Relaxed structures: C5H12Cl2N4OZn

Hydrostatic pressure was applied to C5H12Cl2N4OZn. The atoms and the lattice relaxed at each pressure.

C5H12Cl2N4OZn (P-1), relaxed in r2SCAN+D3(BJ) (our DFT code) (doubtful: two programs disagree under rVV10):
{"group": "P-1", "cell": {"a": 7.473, "b": 7.866, "c": 8.953, "alpha": 101.68, "beta": 93.52, "gamma": 90.04}, "sites": [["C", "2i", 0.2275, 0.6944, 0.2966], ["C", "2i", 0.2427, 0.2967, 0.8292], ["C", "2i", 0.2495, 0.1041, 0.5844], ["C", "2i", 0.2666, 0.6471, 0.132], ["C", "2i", 0.3012, 0.4201, 0.6062], ["Cl", "2i", 0.0303, 0.7773, 0.733], ["Cl", "2i", 0.451, 0.1683, 0.2293], ["H", "2i", 0.1067, 0.0797, 0.5537], ["H", "2i", 0.1457, 0.8107, 0.3148], ["H", "2i", 0.1562, 0.5896, 0.3313], ["H", "2i", 0.1571, 0.061, 0.8333], ["H", "2i", 0.1708, 0.4593, 0.5637], ["H", "2i", 0.3029, 0.0028, 0.6404], ["H", "2i", 0.3172, 0.1014, 0.4799], ["H", "2i", 0.352, 0.7234, 0.3675], ["H", "2i", 0.36, 0.7434, 0.9547], ["H", "2i", 0.3611, 0.8887, 0.1276], ["H", "2i", 0.3647, 0.5307, 0.6835], ["H", "2i", 0.3831, 0.3779, 0.5095], ["N", "2i", 0.184, 0.1804, 0.8988], ["N", "2i", 0.2315, 0.4864, 0.0633], ["N", "2i", 0.2817, 0.2742, 0.6823], ["N", "2i", 0.3323, 0.7677, 0.0661], ["O", "2i", 0.2761, 0.4609, 0.9072], ["Zn", "2i", 0.1897, 0.252, 0.1222]]}

C5H12Cl2N4OZn (P-1), relaxed in rVV10 (our DFT code) (doubtful: two programs disagree under rVV10):
{"group": "P-1", "cell": {"a": 7.449, "b": 7.9, "c": 8.974, "alpha": 101.75, "beta": 93.78, "gamma": 90.08}, "sites": [["C", "2i", 0.2275, 0.6974, 0.2986], ["C", "2i", 0.241, 0.297, 0.8267], ["C", "2i", 0.2506, 0.1029, 0.5807], ["C", "2i", 0.2661, 0.6503, 0.133], ["C", "2i", 0.3017, 0.4209, 0.6029], ["Cl", "2i", 0.0347, 0.7774, 0.7302], ["Cl", "2i", 0.4549, 0.1698, 0.2312], ["H", "2i", 0.1066, 0.0769, 0.5482], ["H", "2i", 0.1454, 0.8143, 0.3178], ["H", "2i", 0.1541, 0.0596, 0.8315], ["H", "2i", 0.1551, 0.5923, 0.3331], ["H", "2i", 0.1703, 0.4602, 0.5591], ["H", "2i", 0.3048, 0.0022, 0.6381], ["H", "2i", 0.32, 0.1003, 0.4765], ["H", "2i", 0.3537, 0.7254, 0.3701], ["H", "2i", 0.3612, 0.7476, 0.9551], ["H", "2i", 0.3635, 0.893, 0.1296], ["H", "2i", 0.3658, 0.5317, 0.6812], ["H", "2i", 0.385, 0.3783, 0.5064], ["N", "2i", 0.1815, 0.1804, 0.8966], ["N", "2i", 0.2291, 0.4892, 0.0635], ["N", "2i", 0.2808, 0.2743, 0.6792], ["N", "2i", 0.3331, 0.7715, 0.0672], ["O", "2i", 0.2749, 0.4631, 0.9054], ["Zn", "2i", 0.1865, 0.2516, 0.1221]]}

C5H12Cl2N4OZn (P-1), relaxed in HSE06+D3(BJ) (our DFT code):
{"group": "P-1", "cell": {"a": 7.665, "b": 7.825, "c": 9.013, "alpha": 100.92, "beta": 93.51, "gamma": 91.34}, "sites": [["C", "2i", 0.2331, 0.6921, 0.2877], ["C", "2i", 0.2434, 0.296, 0.8302], ["C", "2i", 0.2451, 0.1043, 0.5901], ["C", "2i", 0.2718, 0.6457, 0.1254], ["C", "2i", 0.3041, 0.4208, 0.6093], ["Cl", "2i", 0.0285, 0.7733, 0.735], ["Cl", "2i", 0.442, 0.1667, 0.233], ["H", "2i", 0.1053, 0.073, 0.5673], ["H", "2i", 0.1517, 0.8057, 0.3038], ["H", "2i", 0.1566, 0.0592, 0.8357], ["H", "2i", 0.1649, 0.5848, 0.3231], ["H", "2i", 0.1795, 0.4645, 0.5675], ["H", "2i", 0.3025, 0.1047, 0.4828], ["H", "2i", 0.3051, 0.0044, 0.6434], ["H", "2i", 0.3541, 0.7257, 0.3584], ["H", "2i", 0.3655, 0.8891, 0.1202], ["H", "2i", 0.3656, 0.7441, 0.9499], ["H", "2i", 0.3716, 0.5296, 0.6852], ["H", "2i", 0.3823, 0.3777, 0.5133], ["N", "2i", 0.1854, 0.1787, 0.9], ["N", "2i", 0.2371, 0.485, 0.0585], ["N", "2i", 0.278, 0.2747, 0.6846], ["N", "2i", 0.3375, 0.7676, 0.0597], ["O", "2i", 0.2791, 0.4593, 0.9064], ["Zn", "2i", 0.19, 0.2501, 0.1219]]}

C5H12Cl2N4OZn (P-1), relaxed in LDA (CP2K):
{"group": "P-1", "cell": {"a": 7.194, "b": 7.674, "c": 8.788, "alpha": 101.31, "beta": 93.73, "gamma": 90.24}, "sites": [["C", "2i", 0.2278, 0.697, 0.2985], ["C", "2i", 0.2417, 0.2956, 0.8254], ["C", "2i", 0.2499, 0.1001, 0.5788], ["C", "2i", 0.2682, 0.6525, 0.1325], ["C", "2i", 0.302, 0.4227, 0.5997], ["Cl", "2i", 0.0363, 0.7788, 0.7283], ["Cl", "2i", 0.4549, 0.1715, 0.2338], ["H", "2i", 0.1007, 0.0695, 0.5479], ["H", "2i", 0.1403, 0.8158, 0.3184], ["H", "2i", 0.1511, 0.0503, 0.8311], ["H", "2i", 0.1544, 0.5864, 0.3332], ["H", "2i", 0.1665, 0.4669, 0.5566], ["H", "2i", 0.3104, 0.9968, 0.6369], ["H", "2i", 0.3179, 0.0986, 0.47], ["H", "2i", 0.3581, 0.7275, 0.3724], ["H", "2i", 0.3678, 0.7522, 0.9509], ["H", "2i", 0.3694, 0.9022, 0.1301], ["H", "2i", 0.3713, 0.536, 0.679], ["H", "2i", 0.386, 0.3792, 0.4994], ["N", "2i", 0.1826, 0.1755, 0.8966], ["N", "2i", 0.231, 0.4887, 0.0606], ["N", "2i", 0.2792, 0.2738, 0.6759], ["N", "2i", 0.3377, 0.7762, 0.0661], ["O", "2i", 0.2758, 0.4638, 0.9043], ["Zn", "2i", 0.1841, 0.2544, 0.12]]}

C5H12Cl2N4OZn (P-1), at 1.5 GPa, relaxed in r2SCAN+D3(BJ) (our DFT code):
{"group": "P-1", "cell": {"a": 7.069, "b": 7.83, "c": 8.724, "alpha": 76.74, "beta": 86.68, "gamma": 88.98}, "sites": [["C", "2i", 0.2139, 0.696, 0.6875], ["C", "2i", 0.2425, 0.2942, 0.1752], ["C", "2i", 0.2551, 0.6494, 0.8577], ["C", "2i", 0.2616, 0.0979, 0.4292], ["C", "2i", 0.3095, 0.417, 0.3995], ["Cl", "2i", 0.0362, 0.7781, 0.2792], ["Cl", "2i", 0.4662, 0.1674, 0.778], ["H", "2i", 0.1134, 0.0761, 0.4699], ["H", "2i", 0.1257, 0.8136, 0.6649], ["H", "2i", 0.1405, 0.59, 0.6547], ["H", "2i", 0.1585, 0.0558, 0.1753], ["H", "2i", 0.1716, 0.462, 0.4373], ["H", "2i", 0.3106, 0.996, 0.3702], ["H", "2i", 0.343, 0.092, 0.5322], ["H", "2i", 0.3448, 0.7243, 0.6144], ["H", "2i", 0.3486, 0.7467, 0.0385], ["H", "2i", 0.3491, 0.8936, 0.8582], ["H", "2i", 0.3809, 0.526, 0.319], ["H", "2i", 0.3914, 0.3715, 0.5028], ["N", "2i", 0.1805, 0.1779, 0.1066], ["N", "2i", 0.2236, 0.4867, 0.9317], ["N", "2i", 0.2892, 0.27, 0.3252], ["N", "2i", 0.318, 0.7718, 0.9236], ["O", "2i", 0.2709, 0.4612, 0.0925], ["Zn", "2i", 0.1852, 0.2516, 0.877]]}

C5H12Cl2N4OZn (P-1), at 1.5 GPa, relaxed in rVV10 (our DFT code):
{"group": "P-1", "cell": {"a": 7.093, "b": 7.846, "c": 8.78, "alpha": 76.82, "beta": 86.51, "gamma": 88.88}, "sites": [["C", "2i", 0.2146, 0.6977, 0.6882], ["C", "2i", 0.2415, 0.2932, 0.1778], ["C", "2i", 0.2558, 0.6515, 0.8584], ["C", "2i", 0.2607, 0.0961, 0.433], ["C", "2i", 0.3109, 0.4165, 0.4025], ["Cl", "2i", 0.0405, 0.7756, 0.2802], ["Cl", "2i", 0.4682, 0.168, 0.7758], ["H", "2i", 0.1134, 0.0786, 0.4801], ["H", "2i", 0.1263, 0.816, 0.6649], ["H", "2i", 0.1407, 0.5912, 0.6556], ["H", "2i", 0.1552, 0.0533, 0.1766], ["H", "2i", 0.1732, 0.4592, 0.4451], ["H", "2i", 0.3015, 0.9926, 0.3723], ["H", "2i", 0.3462, 0.7249, 0.6148], ["H", "2i", 0.3495, 0.0878, 0.5322], ["H", "2i", 0.3517, 0.7498, 0.039], ["H", "2i", 0.3536, 0.8967, 0.8578], ["H", "2i", 0.3782, 0.5272, 0.3203], ["H", "2i", 0.3979, 0.3715, 0.5029], ["N", "2i", 0.1784, 0.1766, 0.1088], ["N", "2i", 0.2224, 0.4884, 0.9328], ["N", "2i", 0.2888, 0.2687, 0.328], ["N", "2i", 0.3204, 0.7746, 0.9239], ["O", "2i", 0.2712, 0.4621, 0.095], ["Zn", "2i", 0.1827, 0.2499, 0.8781]]}

C5H12Cl2N4OZn (P-1), at 1.5 GPa, relaxed in HSE06+D3(BJ) (our DFT code):
{"group": "P-1", "cell": {"a": 7.152, "b": 7.803, "c": 8.742, "alpha": 77.01, "beta": 86.88, "gamma": 89.65}, "sites": [["C", "2i", 0.2169, 0.6957, 0.6915], ["C", "2i", 0.2416, 0.2948, 0.1741], ["C", "2i", 0.2571, 0.6493, 0.8608], ["C", "2i", 0.2601, 0.0996, 0.4263], ["C", "2i", 0.3099, 0.4183, 0.3973], ["Cl", "2i", 0.0368, 0.7774, 0.2796], ["Cl", "2i", 0.4619, 0.1675, 0.7751], ["H", "2i", 0.1142, 0.0756, 0.4683], ["H", "2i", 0.131, 0.8133, 0.6688], ["H", "2i", 0.1434, 0.5893, 0.6582], ["H", "2i", 0.1567, 0.0558, 0.1741], ["H", "2i", 0.1755, 0.4634, 0.4374], ["H", "2i", 0.3078, 0.9979, 0.3669], ["H", "2i", 0.342, 0.0945, 0.5282], ["H", "2i", 0.3466, 0.724, 0.6192], ["H", "2i", 0.3507, 0.7473, 0.041], ["H", "2i", 0.3517, 0.8941, 0.8617], ["H", "2i", 0.3803, 0.5277, 0.3168], ["H", "2i", 0.3931, 0.3732, 0.499], ["N", "2i", 0.1803, 0.1778, 0.1057], ["N", "2i", 0.2257, 0.4868, 0.9341], ["N", "2i", 0.2858, 0.2716, 0.3236], ["N", "2i", 0.32, 0.7721, 0.9267], ["O", "2i", 0.271, 0.4609, 0.092], ["Zn", "2i", 0.185, 0.2509, 0.876]]}

C5H12Cl2N4OZn (P-1), at 1.5 GPa, relaxed in LDA (CP2K):
{"group": "P-1", "cell": {"a": 6.876, "b": 7.672, "c": 8.602, "alpha": 77.24, "beta": 86.32, "gamma": 89.37}, "sites": [["C", "2i", 0.2148, 0.6979, 0.6878], ["C", "2i", 0.2416, 0.2928, 0.1775], ["C", "2i", 0.2575, 0.6537, 0.8581], ["C", "2i", 0.261, 0.095, 0.4325], ["C", "2i", 0.3098, 0.4186, 0.4038], ["Cl", "2i", 0.0419, 0.7778, 0.2823], ["Cl", "2i", 0.4672, 0.1706, 0.7729], ["H", "2i", 0.1082, 0.0707, 0.4789], ["H", "2i", 0.1229, 0.818, 0.6641], ["H", "2i", 0.1382, 0.5873, 0.6552], ["H", "2i", 0.151, 0.0463, 0.1757], ["H", "2i", 0.168, 0.4668, 0.4437], ["H", "2i", 0.3099, 0.9903, 0.3703], ["H", "2i", 0.3479, 0.0889, 0.5365], ["H", "2i", 0.3503, 0.7266, 0.6112], ["H", "2i", 0.3572, 0.7526, 0.0432], ["H", "2i", 0.3585, 0.9048, 0.8585], ["H", "2i", 0.385, 0.5306, 0.3213], ["H", "2i", 0.3942, 0.3729, 0.5094], ["N", "2i", 0.1788, 0.1734, 0.1073], ["N", "2i", 0.2239, 0.4884, 0.9345], ["N", "2i", 0.2863, 0.2694, 0.3295], ["N", "2i", 0.3247, 0.778, 0.925], ["O", "2i", 0.2719, 0.4629, 0.0945], ["Zn", "2i", 0.1795, 0.2542, 0.8786]]}

C5H12Cl2N4OZn (P-1), at 3 GPa, relaxed in r2SCAN+D3(BJ) (our DFT code):
{"group": "P-1", "cell": {"a": 6.872, "b": 7.762, "c": 8.6, "alpha": 76.16, "beta": 86.36, "gamma": 88.3}, "sites": [["C", "2i", 0.2079, 0.6954, 0.6807], ["C", "2i", 0.2437, 0.2935, 0.1789], ["C", "2i", 0.2511, 0.6513, 0.853], ["C", "2i", 0.2659, 0.0944, 0.437], ["C", "2i", 0.3121, 0.4167, 0.4047], ["Cl", "2i", 0.0376, 0.778, 0.2829], ["Cl", "2i", 0.4742, 0.1672, 0.7815], ["H", "2i", 0.1139, 0.0741, 0.4802], ["H", "2i", 0.1179, 0.8151, 0.6553], ["H", "2i", 0.1312, 0.5879, 0.6513], ["H", "2i", 0.1587, 0.0527, 0.1817], ["H", "2i", 0.1696, 0.4635, 0.4411], ["H", "2i", 0.3149, 0.9916, 0.3768], ["H", "2i", 0.3419, 0.7205, 0.6049], ["H", "2i", 0.3448, 0.8986, 0.8492], ["H", "2i", 0.346, 0.7517, 0.0339], ["H", "2i", 0.3509, 0.0869, 0.5406], ["H", "2i", 0.3863, 0.5261, 0.3223], ["H", "2i", 0.3943, 0.3702, 0.5108], ["N", "2i", 0.1796, 0.1764, 0.1112], ["N", "2i", 0.2215, 0.4873, 0.931], ["N", "2i", 0.2934, 0.2684, 0.3307], ["N", "2i", 0.3128, 0.7762, 0.9176], ["O", "2i", 0.2709, 0.4625, 0.0936], ["Zn", "2i", 0.1829, 0.2507, 0.8788]]}

C5H12Cl2N4OZn (P-1), at 3 GPa, relaxed in rVV10 (our DFT code):
{"group": "P-1", "cell": {"a": 6.914, "b": 7.783, "c": 8.65, "alpha": 76.33, "beta": 86.2, "gamma": 88.44}, "sites": [["C", "2i", 0.2081, 0.6964, 0.6818], ["C", "2i", 0.2433, 0.2911, 0.1811], ["C", "2i", 0.2517, 0.652, 0.8542], ["C", "2i", 0.2644, 0.0921, 0.4404], ["C", "2i", 0.3152, 0.4153, 0.4068], ["Cl", "2i", 0.0429, 0.7733, 0.2847], ["Cl", "2i", 0.4755, 0.1669, 0.7794], ["H", "2i", 0.1133, 0.0755, 0.4885], ["H", "2i", 0.1182, 0.8165, 0.6567], ["H", "2i", 0.131, 0.5886, 0.6521], ["H", "2i", 0.1558, 0.0489, 0.1825], ["H", "2i", 0.1735, 0.4603, 0.4479], ["H", "2i", 0.3065, 0.9877, 0.3793], ["H", "2i", 0.3422, 0.7213, 0.6056], ["H", "2i", 0.3489, 0.7528, 0.0354], ["H", "2i", 0.3493, 0.9002, 0.8504], ["H", "2i", 0.3551, 0.0829, 0.5411], ["H", "2i", 0.386, 0.5259, 0.3226], ["H", "2i", 0.4018, 0.3694, 0.5102], ["N", "2i", 0.1779, 0.1736, 0.1129], ["N", "2i", 0.2208, 0.4874, 0.9318], ["N", "2i", 0.2934, 0.266, 0.3329], ["N", "2i", 0.3148, 0.7775, 0.919], ["O", "2i", 0.2722, 0.4617, 0.0957], ["Zn", "2i", 0.1802, 0.2479, 0.8793]]}

C5H12Cl2N4OZn (P-1), at 3 GPa, relaxed in HSE06+D3(BJ) (our DFT code):
{"group": "P-1", "cell": {"a": 6.926, "b": 7.731, "c": 8.614, "alpha": 76.44, "beta": 86.59, "gamma": 88.83}, "sites": [["C", "2i", 0.2108, 0.6962, 0.6849], ["C", "2i", 0.2426, 0.2936, 0.1779], ["C", "2i", 0.253, 0.6513, 0.8565], ["C", "2i", 0.2641, 0.0958, 0.4346], ["C", "2i", 0.3124, 0.4172, 0.4029], ["Cl", "2i", 0.0397, 0.7769, 0.2837], ["Cl", "2i", 0.4709, 0.1674, 0.7781], ["H", "2i", 0.1145, 0.0745, 0.4806], ["H", "2i", 0.1226, 0.8162, 0.66], ["H", "2i", 0.134, 0.5888, 0.6542], ["H", "2i", 0.1577, 0.0521, 0.1799], ["H", "2i", 0.1729, 0.4628, 0.4434], ["H", "2i", 0.3103, 0.9925, 0.3741], ["H", "2i", 0.3441, 0.7216, 0.6102], ["H", "2i", 0.3481, 0.7513, 0.0375], ["H", "2i", 0.3484, 0.8986, 0.854], ["H", "2i", 0.3517, 0.0886, 0.5363], ["H", "2i", 0.3836, 0.5279, 0.3202], ["H", "2i", 0.398, 0.3713, 0.5064], ["N", "2i", 0.1798, 0.1758, 0.1099], ["N", "2i", 0.2231, 0.4874, 0.9333], ["N", "2i", 0.2897, 0.2694, 0.3292], ["N", "2i", 0.3153, 0.776, 0.9216], ["O", "2i", 0.2704, 0.4617, 0.0934], ["Zn", "2i", 0.1826, 0.2503, 0.8774]]}

C5H12Cl2N4OZn (P-1), at 3 GPa, relaxed in LDA (CP2K):
{"group": "P-1", "cell": {"a": 6.715, "b": 7.622, "c": 8.489, "alpha": 76.82, "beta": 86.04, "gamma": 88.82}, "sites": [["C", "2i", 0.2092, 0.6976, 0.6819], ["C", "2i", 0.2425, 0.2917, 0.1801], ["C", "2i", 0.2535, 0.6549, 0.8542], ["C", "2i", 0.2643, 0.092, 0.4385], ["C", "2i", 0.3125, 0.4178, 0.4076], ["Cl", "2i", 0.0435, 0.7768, 0.287], ["Cl", "2i", 0.4735, 0.1704, 0.7758], ["H", "2i", 0.1081, 0.0685, 0.4858], ["H", "2i", 0.1163, 0.8198, 0.6561], ["H", "2i", 0.1293, 0.5864, 0.6517], ["H", "2i", 0.1514, 0.0433, 0.1805], ["H", "2i", 0.1668, 0.4679, 0.4462], ["H", "2i", 0.3148, 0.9866, 0.3757], ["H", "2i", 0.3475, 0.7233, 0.603], ["H", "2i", 0.3527, 0.0849, 0.5438], ["H", "2i", 0.3545, 0.755, 0.0404], ["H", "2i", 0.3551, 0.908, 0.8525], ["H", "2i", 0.3904, 0.5298, 0.3233], ["H", "2i", 0.397, 0.3713, 0.5156], ["N", "2i", 0.178, 0.1717, 0.1105], ["N", "2i", 0.2215, 0.4885, 0.9333], ["N", "2i", 0.2897, 0.2676, 0.3335], ["N", "2i", 0.3199, 0.7807, 0.9207], ["O", "2i", 0.2715, 0.4634, 0.095], ["Zn", "2i", 0.1764, 0.2535, 0.8792]]}

C5H12Cl2N4OZn (P-1), at 6 GPa, relaxed in r2SCAN+D3(BJ) (our DFT code):
{"group": "P-1", "cell": {"a": 6.658, "b": 7.592, "c": 8.442, "alpha": 75.87, "beta": 86.0, "gamma": 86.77}, "sites": [["C", "2i", 0.2012, 0.6928, 0.6745], ["C", "2i", 0.2467, 0.2925, 0.1849], ["C", "2i", 0.2474, 0.6538, 0.849], ["C", "2i", 0.2702, 0.0881, 0.4465], ["C", "2i", 0.3129, 0.4166, 0.414], ["Cl", "2i", 0.0386, 0.7791, 0.2865], ["Cl", "2i", 0.4829, 0.1691, 0.7863], ["H", "2i", 0.1082, 0.8168, 0.6454], ["H", "2i", 0.1118, 0.0685, 0.483], ["H", "2i", 0.1211, 0.5822, 0.6507], ["H", "2i", 0.1601, 0.0471, 0.1906], ["H", "2i", 0.1638, 0.4622, 0.4518], ["H", "2i", 0.329, 0.9826, 0.3878], ["H", "2i", 0.3381, 0.7125, 0.5956], ["H", "2i", 0.3443, 0.9059, 0.8376], ["H", "2i", 0.347, 0.7603, 0.0281], ["H", "2i", 0.3486, 0.0806, 0.5563], ["H", "2i", 0.3848, 0.5291, 0.3292], ["H", "2i", 0.3987, 0.3697, 0.5219], ["N", "2i", 0.1803, 0.1732, 0.118], ["N", "2i", 0.219, 0.4883, 0.9324], ["N", "2i", 0.3002, 0.2654, 0.3389], ["N", "2i", 0.3084, 0.7837, 0.9106], ["O", "2i", 0.2718, 0.4648, 0.0968], ["Zn", "2i", 0.1773, 0.2486, 0.8831]]}

C5H12Cl2N4OZn (P-1), at 6 GPa, relaxed in rVV10 (our DFT code):
{"group": "P-1", "cell": {"a": 6.69, "b": 7.633, "c": 8.511, "alpha": 75.9, "beta": 86.04, "gamma": 87.03}, "sites": [["C", "2i", 0.2013, 0.6933, 0.6756], ["C", "2i", 0.2464, 0.2899, 0.1868], ["C", "2i", 0.2473, 0.6541, 0.8501], ["C", "2i", 0.2698, 0.0859, 0.4492], ["C", "2i", 0.3155, 0.4153, 0.4149], ["Cl", "2i", 0.0422, 0.7749, 0.2895], ["Cl", "2i", 0.4835, 0.1687, 0.7848], ["H", "2i", 0.1072, 0.8165, 0.6462], ["H", "2i", 0.1111, 0.0675, 0.4869], ["H", "2i", 0.1226, 0.5817, 0.6511], ["H", "2i", 0.1569, 0.0437, 0.1919], ["H", "2i", 0.167, 0.4598, 0.4554], ["H", "2i", 0.3264, 0.9797, 0.3907], ["H", "2i", 0.3388, 0.7144, 0.5971], ["H", "2i", 0.3469, 0.9069, 0.8393], ["H", "2i", 0.3475, 0.761, 0.0299], ["H", "2i", 0.3501, 0.0783, 0.5581], ["H", "2i", 0.3853, 0.5286, 0.3288], ["H", "2i", 0.4046, 0.369, 0.5208], ["N", "2i", 0.1783, 0.1706, 0.1199], ["N", "2i", 0.2185, 0.4879, 0.933], ["N", "2i", 0.3003, 0.2632, 0.3406], ["N", "2i", 0.3089, 0.7844, 0.9121], ["O", "2i", 0.2729, 0.4637, 0.0986], ["Zn", "2i", 0.1745, 0.2452, 0.8844]]}

C5H12Cl2N4OZn (P-1), at 6 GPa, relaxed in HSE06+D3(BJ) (our DFT code):
{"group": "P-1", "cell": {"a": 6.675, "b": 7.581, "c": 8.449, "alpha": 76.02, "beta": 86.22, "gamma": 87.35}, "sites": [["C", "2i", 0.2037, 0.6952, 0.6775], ["C", "2i", 0.2455, 0.2931, 0.1834], ["C", "2i", 0.2487, 0.6546, 0.8518], ["C", "2i", 0.2689, 0.09, 0.444], ["C", "2i", 0.313, 0.4173, 0.412], ["Cl", "2i", 0.0408, 0.7785, 0.2884], ["Cl", "2i", 0.4806, 0.1693, 0.7825], ["H", "2i", 0.1118, 0.0687, 0.4828], ["H", "2i", 0.1128, 0.8196, 0.6487], ["H", "2i", 0.1227, 0.5854, 0.6518], ["H", "2i", 0.1592, 0.0475, 0.1886], ["H", "2i", 0.1659, 0.4626, 0.4523], ["H", "2i", 0.3259, 0.9848, 0.3847], ["H", "2i", 0.3409, 0.7149, 0.5999], ["H", "2i", 0.346, 0.9065, 0.8427], ["H", "2i", 0.3481, 0.7599, 0.032], ["H", "2i", 0.3498, 0.0827, 0.5525], ["H", "2i", 0.3837, 0.5306, 0.3271], ["H", "2i", 0.4011, 0.3706, 0.5182], ["N", "2i", 0.1801, 0.1736, 0.1163], ["N", "2i", 0.2206, 0.4889, 0.9338], ["N", "2i", 0.2964, 0.267, 0.3371], ["N", "2i", 0.31, 0.7837, 0.9145], ["O", "2i", 0.2714, 0.4644, 0.096], ["Zn", "2i", 0.1772, 0.2493, 0.8809]]}

C5H12Cl2N4OZn (P-1), at 6 GPa, relaxed in LDA (CP2K):
{"group": "P-1", "cell": {"a": 6.506, "b": 7.481, "c": 8.368, "alpha": 76.56, "beta": 85.93, "gamma": 87.26}, "sites": [["C", "2i", 0.2038, 0.6963, 0.6759], ["C", "2i", 0.2448, 0.292, 0.1845], ["C", "2i", 0.2495, 0.6582, 0.8504], ["C", "2i", 0.2686, 0.0875, 0.4453], ["C", "2i", 0.3096, 0.4187, 0.4154], ["Cl", "2i", 0.0426, 0.7804, 0.2913], ["Cl", "2i", 0.4809, 0.1737, 0.7795], ["H", "2i", 0.1057, 0.0635, 0.4839], ["H", "2i", 0.109, 0.8233, 0.6458], ["H", "2i", 0.1203, 0.583, 0.6501], ["H", "2i", 0.1534, 0.0398, 0.1873], ["H", "2i", 0.1563, 0.4663, 0.4546], ["H", "2i", 0.3309, 0.9804, 0.3842], ["H", "2i", 0.3461, 0.7154, 0.5957], ["H", "2i", 0.3489, 0.0807, 0.5573], ["H", "2i", 0.3532, 0.9154, 0.8429], ["H", "2i", 0.3545, 0.7634, 0.0355], ["H", "2i", 0.3842, 0.5342, 0.3299], ["H", "2i", 0.3975, 0.3724, 0.5253], ["N", "2i", 0.1793, 0.1702, 0.1155], ["N", "2i", 0.2185, 0.4908, 0.9341], ["N", "2i", 0.2951, 0.2663, 0.3399], ["N", "2i", 0.3149, 0.7882, 0.9147], ["O", "2i", 0.2709, 0.4669, 0.0977], ["Zn", "2i", 0.1702, 0.253, 0.8829]]}
